Crystal record: Cu6TiWSe8 (F-43m)

This crystal was built from Cu6SnWSe8 (F-43m) by replacing Sn by Ti.

r2SCAN: meta-GGA DFT (VASP), gave the structure
HSE06: hybrid DFT (VASP), at the r2SCAN geometry
PBEsol: plane-wave DFT (VASP), relaxed for itself
PET-OMAD-S: machine-learned potential, relaxed for itself

Computing times, on virtual CPUs of a shared Intel Xeon server
Method | k-points | One run
r2SCAN (VASP) | 4×4×4 | not given
r2SCAN (GPAW) | 4×4×4 | 7.2 min on 8 CPUs
PBEsol (VASP) | 4×4×4 | not given
TPSSh (VASP) | 2×2×2 | not given
HSE06 (VASP) | 2×2×2 | not given
PET-OMAD-S | n/a | under 1 s on 1 CPU
PBEsol+DMFT (w2dynamics) | 6×6×6 | not given
One run is the wall time to compute the 16-atom cell from scratch, at fixed geometry with those k-points, plus any analysis of its bands, orbitals and charges, which differs between methods. DMFT's k-points and times are for primitive cells, which can have fewer atoms, and one run covers its bands and all the iterations of its loop.

Spin-orbit coupling is left out of the properties listed below, though the crystal holds W.

The crystal is cubic (F-43m). Its primitive cell in POSCAR format:
Cu6TiWSe8
1.0
0 5.5867 5.5867
5.5867 0 5.5867
5.5867 5.5867 0
Cu Se Ti W
6 8 1 1
Direct
0.7505 0.2495 0.2495
0.7505 0.2495 0.7505
0.2495 0.7505 0.7505
0.2495 0.7505 0.2495
0.7505 0.7505 0.2495
0.2495 0.2495 0.7505
0.3755 0.3755 0.3755
0.8734 0.3755 0.3755
0.3755 0.3755 0.8734
0.3755 0.8734 0.3755
0.8762 0.8762 0.8762
0.3715 0.8762 0.8762
0.8762 0.8762 0.3715
0.8762 0.3715 0.8762
0.25 0.25 0.25
0 0 0

Ti has 4 Se at 2.43 Å.

Property | r2SCAN | HSE06 | PBEsol | PET-OMAD-S
Band gap (eV) | 1.05 | 1.81 | 0.85 | n/a
Formation energy (eV/atom) | −0.502 | n/a | −0.376 | −0.377
Volume per atom (Å³) | 21.80 | n/a | 21.20 | 21.13
Bulk modulus (GPa) | n/a | n/a | n/a | 56
Harmonic-mean electron mass (m_e) | 0.987 | n/a | 0.817 | n/a
Harmonic-mean hole mass (m_e) | 0.79 | n/a | 0.68 | n/a

In r2SCAN the gap is direct; the valence edge is mainly Cu d and Se p; the conduction edge is mainly Ti d and W d. Dynamical mean-field theory (PBEsol+DMFT in w2dynamics; U = 3.7 eV and J = 0.57 eV on Ti d; a static U of 3 eV on Se p) describes the paramagnet at 600 K. Such results depend on U and J, and a gap is typically 0.6 eV off. The paramagnet is an insulator, whose states are 7% Ti d just below the gap and 55% just above. It has a gap of about 0.8 eV and no large unscreened d moment.

At 0 K, PET-OMAD-S finds no imaginary vibration at the zone centre.